Relaxed structures: Sn3SeS5

Sheets with different numbers of (0001) layers were taken from layered Sn3SeS5, stacked as in the bulk. Each sheet stands free in vacuum, and its atoms and in-plane lattice relaxed.

Sn3SeS5 (R3), relaxed in PBE+D3(BJ) (GPAW):
{"group": "R3", "cell": {"a": 6.393, "c": 17.51}, "sites": [["S", "3a", 0, 0, 0.083], ["S", "3a", 0, 0, 0.7495], ["S", "9b", 0.0017, 0.3341, 0.915], ["Se", "3a", 0, 0, 0.4252], ["Sn", "9b", 0.0033, 0.6699, 0.6658]]}

A sheet of Sn3SeS5 (R3), 1 layer, relaxed in PBE+D3(BJ) (GPAW):
9
Lattice="6.3803 0 0 -3.1901 5.5255 0 0 0 16.1013" pbc="T T F"
Se -1.063 1.842 6.49
S 2.127 0 6.654
S 2.127 3.684 6.654
Sn 3.172 1.842 8.129
Sn 0.009 3.7 8.129
Sn -3.181 5.51 8.129
S 4.257 0.006 9.606
S 1.056 1.842 9.606
S -2.123 3.677 9.606

A sheet of Sn3SeS5 (R3), 2 layers, relaxed in PBE+D3(BJ) (GPAW):
18
Lattice="6.3853 0 0 -3.1927 5.5299 0 0 0 21.9503" pbc="T T F"
Se -1.064 1.843 6.479
S 2.128 0 6.644
S 2.128 3.687 6.647
Sn 3.174 1.843 8.118
Sn 0.009 3.703 8.118
Sn -3.183 5.514 8.118
S 4.258 0.011 9.592
S 1.054 1.839 9.592
S -2.12 3.68 9.592
Se 2.128 3.687 12.359
S 2.128 0 12.514
S -1.064 1.843 12.515
Sn 0.011 0.018 13.989
Sn 3.203 1.825 13.989
Sn -0.021 3.687 13.989
S 1.067 1.848 15.464
S 4.251 3.687 15.464
S 1.067 5.525 15.464
